Magnetic moments of EuCrBC (Pmmn)

The starting structure is that of ScCrC2 (Pmmn), with Sc replaced by Eu, and the C on one of its sites replaced by B.

VASP relaxed the atoms and the lattice in PBE+U, with PBE PAW potentials (B, C, Cr_pv, Eu), a 520 eV cutoff, Gaussian smearing of 0.1 eV, U = 6 eV on Eu f and 8×3×5 k-points along the computed cell's own vectors. The spins are collinear and spin–orbit coupling is left out, so no moment has an orbital part. An atom's moment is the part within a sphere round it, so the atoms' moments needn't add up to the cell's. In a test, a search of spin orders like the one below ended with antiparallel spins for three in four known antiferromagnets, and with parallel ones for seven in eight ferromagnets.

Computing times, on virtual CPUs of a shared Intel Xeon server
Method | k-points | Work | Runs | Total CPU time
PBE+U (VASP) | 8×3×5 | 1 cell of 16 atoms, relaxed | 6 | 17 h
A total includes any relaxation, mostly from another method's geometry, and further runs for band edges, spin states, other properties or references, whose cells and meshes can differ.

The PBE+U formation energy is against the pure elements, each relaxed by the same method, and has no fitted corrections. In a test on known compounds, such values lay typically 0.05 eV per atom from measured enthalpies, and over 0.18 in one case of ten.

Net spin moment of the 16-atom cell: PBE+U gives 28.20 μB
Formation energy: PBE+U gives 0.173 eV/atom
Volume: PBE+U gives 13.50 Å³ per atom

In PBE+U the state given has parallel spins, and no gap or one of under 0.1 eV. Its spins started with sizes of 3 μB on Cr and 7 μB on Eu. The crystal was first relaxed from a start with the spin of Eu opposed to those of the 3d metals, and two other patterns of signs were then tried at that geometry. The first state is the one given. The nearest other had antiparallel spins that cancel, and lay 25 meV per atom of Eu above it. An order that wasn't tried may lie lower. The relaxation kept the symmetry of the atoms and their starting spins. Any distortions of under 0.02 Å were then averaged out.

As the formation energy is positive, the crystal is unstable against its elements in this method.

The crystal is orthorhombic, Pmmn (No. 59, origin choice 1), with a = 3.379 Å, b = 11.037 Å, c = 5.793 Å. These and the sites are of the conventional cell, and the computed one has 16 atoms.

Element | Site | Position | Spin moment in PBE+U (μB)
B | 4e | 0, 0.0768, 0.0888 | −0.01
C | 4e | 0, 0.4324, 0.4192 | −0.03
Cr | 2b | 0, 1/2, 0.0848 | −0.05
Cr | 2a | 0, 0, 0.4219 | −0.05
Eu | 4e | 0, 0.2439, 0.7376 | 6.70